Relaxed structures: V4C3

In V4C3, every V atom was replaced by Ti or Nb. Each began in the structure of V4C3, and the atoms and the lattice relaxed within its symmetry.

V4C3 (C2/m), relaxed in r2SCAN-L (VASP):
{"group": "C2/m", "cell": {"a": 10.552, "b": 2.942, "c": 5.062, "beta": 117.02}, "sites": [["C", "2a", 0, 0, 0], ["C", "4i", 0.2312, 0.5, 0.7266], ["V", "4i", 0.127, 0, 0.452], ["V", "4i", 0.1318, 0.5, 0.9842]]}

V4C3 (C2/m), relaxed in r2SCAN+SOC (our DFT code):
{"group": "C2/m", "cell": {"a": 10.517, "b": 2.933, "c": 5.046, "beta": 116.98}, "sites": [["C", "2a", 0, 0, 0], ["C", "4i", 0.2311, 0.5, 0.726], ["V", "4i", 0.1277, 0, 0.4522], ["V", "4i", 0.132, 0.5, 0.9847]]}

V4C3 (C2/m), relaxed in HSE06 (our DFT code):
{"group": "C2/m", "cell": {"a": 10.404, "b": 2.907, "c": 5.015, "beta": 117.01}, "sites": [["C", "2a", 0, 0, 0], ["C", "4i", 0.2315, 0.5, 0.7246], ["V", "4i", 0.1272, 0, 0.4529], ["V", "4i", 0.132, 0.5, 0.9844]]}

Ti4C3 (C2/m), relaxed in r2SCAN (our DFT code):
{"group": "C2/m", "cell": {"a": 11.185, "b": 3.093, "c": 5.251, "beta": 117.31}, "sites": [["C", "2a", 0, 0, 0], ["C", "4i", 0.2371, 0.5, 0.7328], ["Ti", "4i", 0.1287, 0.5, 0.9754], ["Ti", "4i", 0.1315, 0, 0.4591]]}

Ti4C3 (C2/m), relaxed in PBEsol (our DFT code):
{"group": "C2/m", "cell": {"a": 11.075, "b": 3.073, "c": 5.216, "beta": 117.49}, "sites": [["C", "2a", 0, 0, 0], ["C", "4i", 0.2389, 0.5, 0.7347], ["Ti", "4i", 0.1284, 0.5, 0.9736], ["Ti", "4i", 0.1312, 0, 0.46]]}

Ti4C3 (C2/m), relaxed in r2SCAN+SOC (our DFT code):
{"group": "C2/m", "cell": {"a": 11.183, "b": 3.093, "c": 5.251, "beta": 117.32}, "sites": [["C", "2a", 0, 0, 0], ["C", "4i", 0.2371, 0.5, 0.7328], ["Ti", "4i", 0.1287, 0.5, 0.9753], ["Ti", "4i", 0.1315, 0, 0.4591]]}

Ti4C3 (C2/m), relaxed in HSE06 (our DFT code):
{"group": "C2/m", "cell": {"a": 11.124, "b": 3.076, "c": 5.219, "beta": 117.44}, "sites": [["C", "2a", 0, 0, 0], ["C", "4i", 0.2381, 0.5, 0.7334], ["Ti", "4i", 0.1283, 0.5, 0.9741], ["Ti", "4i", 0.1314, 0, 0.4592]]}

Nb4C3 (C2/m), relaxed in r2SCAN (our DFT code):
{"group": "C2/m", "cell": {"a": 11.558, "b": 3.14, "c": 5.458, "beta": 117.37}, "sites": [["C", "2a", 0, 0, 0], ["C", "4i", 0.2366, 0.5, 0.7322], ["Nb", "4i", 0.1267, 0, 0.4542], ["Nb", "4i", 0.1284, 0.5, 0.9717]]}

Nb4C3 (C2/m), relaxed in PBEsol (our DFT code):
{"group": "C2/m", "cell": {"a": 11.469, "b": 3.121, "c": 5.418, "beta": 117.3}, "sites": [["C", "2a", 0, 0, 0], ["C", "4i", 0.2375, 0.5, 0.7326], ["Nb", "4i", 0.1268, 0, 0.4538], ["Nb", "4i", 0.1288, 0.5, 0.9726]]}

Nb4C3 (C2/m), relaxed in r2SCAN-L (VASP):
{"group": "C2/m", "cell": {"a": 11.574, "b": 3.142, "c": 5.465, "beta": 117.42}, "sites": [["C", "2a", 0, 0, 0], ["C", "4i", 0.2369, 0.5, 0.7326], ["Nb", "4i", 0.1261, 0, 0.4544], ["Nb", "4i", 0.128, 0.5, 0.9707]]}

Nb4C3 (C2/m), relaxed in r2SCAN+SOC (our DFT code):
{"group": "C2/m", "cell": {"a": 11.557, "b": 3.14, "c": 5.458, "beta": 117.38}, "sites": [["C", "2a", 0, 0, 0], ["C", "4i", 0.2366, 0.5, 0.7322], ["Nb", "4i", 0.1267, 0, 0.4542], ["Nb", "4i", 0.1283, 0.5, 0.9716]]}

Nb4C3 (C2/m), relaxed in HSE06 (our DFT code):
{"group": "C2/m", "cell": {"a": 11.477, "b": 3.123, "c": 5.432, "beta": 117.44}, "sites": [["C", "2a", 0, 0, 0], ["C", "4i", 0.2365, 0.5, 0.7312], ["Nb", "4i", 0.127, 0, 0.4543], ["Nb", "4i", 0.1287, 0.5, 0.9721]]}

Ti4C3 (C2/m), held on the lattice of V4C3, relaxed in r2SCAN (our DFT code):
{"group": "C2/m", "cell": {"a": 10.517, "b": 2.934, "c": 5.046, "beta": 116.99}, "sites": [["C", "2a", 0, 0, 0], ["C", "4i", 0.2407, 0.5, 0.7343], ["Ti", "4i", 0.1259, 0, 0.4611], ["Ti", "4i", 0.1276, 0.5, 0.9691]]}

Ti4C3 (C2/m), held on the lattice of V4C3, relaxed in PBEsol (our DFT code):
{"group": "C2/m", "cell": {"a": 10.449, "b": 2.918, "c": 5.019, "beta": 117.2}, "sites": [["C", "2a", 0, 0, 0], ["C", "4i", 0.2424, 0.5, 0.736], ["Ti", "4i", 0.1257, 0, 0.4617], ["Ti", "4i", 0.1272, 0.5, 0.9671]]}

Ti4C3 (C2/m), held on the lattice of V4C3, relaxed in r2SCAN+SOC (our DFT code):
{"group": "C2/m", "cell": {"a": 10.518, "b": 2.933, "c": 5.046, "beta": 116.98}, "sites": [["C", "2a", 0, 0, 0], ["C", "4i", 0.2407, 0.5, 0.7343], ["Ti", "4i", 0.1259, 0, 0.4611], ["Ti", "4i", 0.1276, 0.5, 0.9691]]}

Ti4C3 (C2/m), held on the lattice of V4C3, relaxed in HSE06 (our DFT code):
{"group": "C2/m", "cell": {"a": 10.406, "b": 2.907, "c": 5.015, "beta": 117.01}, "sites": [["C", "2a", 0, 0, 0], ["C", "4i", 0.2417, 0.5, 0.7348], ["Ti", "4i", 0.1258, 0, 0.4614], ["Ti", "4i", 0.1274, 0.5, 0.9679]]}
